Relaxed structures: TaNO

Biaxial strain was applied to TaNO in the (001) plane. Positive strain is tensile. The atoms and the rest of the lattice relaxed, so that the only stress is the imposed one.

TaNO (I41md), relaxed in BEEF-vdW (VASP):
{"group": "I4_1md", "cell": {"a": 3.94, "c": 10.394}, "sites": [["N", "4a", 0, 0, 0.188], ["O", "4a", 0, 0, 0.7686], ["Ta", "4a", 0, 0, 0.0009]]}

TaNO (I41md), -1.5% biaxial strain in the (001) plane, relaxed in BEEF-vdW (VASP):
{"group": "I4_1md", "cell": {"a": 3.881, "c": 10.616}, "sites": [["N", "4a", 0, 0, 0.1852], ["O", "4a", 0, 0, 0.7719], ["Ta", "4a", 0, 0, 0.0004]]}

TaNO (I41md), -0.75% biaxial strain in the (001) plane, relaxed in r2SCAN (our DFT code):
{"group": "I4_1md", "cell": {"a": 3.878, "c": 10.388}, "sites": [["N", "4a", 0, 0, 0.1863], ["O", "4a", 0, 0, 0.7726], ["Ta", "4a", 0, 0, 0.9986]]}

TaNO (I41md), -0.75% biaxial strain in the (001) plane, relaxed in PBEsol (our DFT code):
{"group": "I4_1md", "cell": {"a": 3.877, "c": 10.341}, "sites": [["N", "4a", 0, 0, 0.1869], ["O", "4a", 0, 0, 0.7721], ["Ta", "4a", 0, 0, 0.9985]]}

TaNO (I41md), -0.75% biaxial strain in the (001) plane, relaxed in BEEF-vdW (VASP):
{"group": "I4_1md", "cell": {"a": 3.911, "c": 10.503}, "sites": [["N", "4a", 0, 0, 0.1867], ["O", "4a", 0, 0, 0.77], ["Ta", "4a", 0, 0, 0.0009]]}

TaNO (I41md), +0.75% biaxial strain in the (001) plane, relaxed in r2SCAN (our DFT code):
{"group": "I4_1md", "cell": {"a": 3.937, "c": 10.171}, "sites": [["N", "4a", 0, 0, 0.189], ["O", "4a", 0, 0, 0.7697], ["Ta", "4a", 0, 0, 0.9988]]}

TaNO (I41md), +0.75% biaxial strain in the (001) plane, relaxed in PBEsol (our DFT code):
{"group": "I4_1md", "cell": {"a": 3.935, "c": 10.114}, "sites": [["N", "4a", 0, 0, 0.19], ["O", "4a", 0, 0, 0.7689], ["Ta", "4a", 0, 0, 0.9986]]}

TaNO (I41md), +0.75% biaxial strain in the (001) plane, relaxed in BEEF-vdW (VASP):
{"group": "I4_1md", "cell": {"a": 3.97, "c": 10.291}, "sites": [["N", "4a", 0, 0, 0.1892], ["O", "4a", 0, 0, 0.7675], ["Ta", "4a", 0, 0, 0.0008]]}

TaNO (I41md), +1.5% biaxial strain in the (001) plane, relaxed in r2SCAN (our DFT code):
{"group": "I4_1md", "cell": {"a": 3.966, "c": 10.071}, "sites": [["N", "4a", 0, 0, 0.1903], ["O", "4a", 0, 0, 0.7686], ["Ta", "4a", 0, 0, 0.9986]]}

TaNO (I41md), +1.5% biaxial strain in the (001) plane, relaxed in PBEsol (our DFT code):
{"group": "I4_1md", "cell": {"a": 3.965, "c": 10.01}, "sites": [["N", "4a", 0, 0, 0.1913], ["O", "4a", 0, 0, 0.7678], ["Ta", "4a", 0, 0, 0.9984]]}

TaNO (I41md), +1.5% biaxial strain in the (001) plane, relaxed in BEEF-vdW (VASP):
{"group": "I4_1md", "cell": {"a": 4.0, "c": 10.192}, "sites": [["N", "4a", 0, 0, 0.1903], ["O", "4a", 0, 0, 0.7667], ["Ta", "4a", 0, 0, 0.0005]]}

TaNO (I41md), +1.5% biaxial strain in the (001) plane, other dimensions held, relaxed in r2SCAN (our DFT code):
{"group": "I4_1md", "cell": {"a": 3.966, "c": 10.277}, "sites": [["N", "4a", 0, 0, 0.1881], ["O", "4a", 0, 0, 0.7699], ["Ta", "4a", 0, 0, 0.9996]]}

TaNO (I41md), +1.5% biaxial strain in the (001) plane, other dimensions held, relaxed in PBEsol (our DFT code):
{"group": "I4_1md", "cell": {"a": 3.965, "c": 10.225}, "sites": [["N", "4a", 0, 0, 0.189], ["O", "4a", 0, 0, 0.7692], ["Ta", "4a", 0, 0, 0.9993]]}

TaNO (I41md), +1.5% biaxial strain in the (001) plane, other dimensions held, relaxed in BEEF-vdW (VASP):
{"group": "I4_1md", "cell": {"a": 4.0, "c": 10.394}, "sites": [["N", "4a", 0, 0, 0.1883], ["O", "4a", 0, 0, 0.7676], ["Ta", "4a", 0, 0, 0.0016]]}
